Orthorhombic V4Co2Ni2Si3Ge from first principles

V4Co2Ni2Si3Ge was modelled from V2CoNiSi2 (P-4m2; itself made from NiSi2 by substitution) by replacing 25% of the Si by Ge in an ordered pattern.

Structure relaxed by PBE in a DFT program. Also run on that structure: r2SCAN. Relaxed separately: the machine-learned potential SevenNet-l3i5.

Computing times, on virtual CPUs of a shared Intel Xeon (Granite Rapids) server
Method | k-points | One run
PBE | 6×6×6 | 72 s on 12 CPUs
r2SCAN | 6×6×6 | 4 min on 4 CPUs
SevenNet-l3i5 | n/a | under 1 s on 1 CPU
One run is the wall time to compute the 12-atom cell from scratch, at fixed geometry with those k-points, plus any analysis of its bands, orbitals and charges, which differs between methods.

The density of states is a broadened average over interpolated bands, and can be 20% or more from the value at the Fermi level itself. The orbitals' densities at the program's own Fermi level add up to more than the PBE density of states. Two such values in three are over 10% too low, and some by half. The spins were started parallel, and another order may lie lower. The k-mesh alone can make changes of about 3% in the density of states, so its trend here is hardly resolved.

Formation energy (eV/atom): PBE gives −0.404, SevenNet-l3i5 gives −0.376
Spin moment per atom (μB): PBE gives 0.14, r2SCAN gives 0.17
Volume per atom (Å³): PBE gives 13.66, SevenNet-l3i5 gives 13.69
Bulk modulus (GPa): SevenNet-l3i5 gives 224
Density of states within 0.4 eV of E_F (states/eV per atom): PBE gives 0.71, r2SCAN gives 0.51

It has no band gap in PBE, and the states at the Fermi level are mainly V d.

At 0 K, SevenNet-l3i5 finds no imaginary vibration in a supercell of 48 atoms.

data_V4Co2Ni2Si3Ge
_symmetry_space_group_name_H-M 'Fmm2'
_symmetry_Int_Tables_number 42
_cell_length_a 7.735
_cell_length_b 7.738
_cell_length_c 10.956
_cell_angle_alpha 90
_cell_angle_beta 90
_cell_angle_gamma 90
loop_
_atom_site_label
_atom_site_fract_x
_atom_site_fract_y
_atom_site_fract_z
Ge1 0 0 0.377
Si1 0 0 0.8761
Si2 0.25 0.25 0.1236
V1 0 0 0.6302
V2 0 0 0.1287
V3 0.25 0.25 0.3701
Co1 0 0.2543 0.2479
Ni1 0.2455 0 0.0024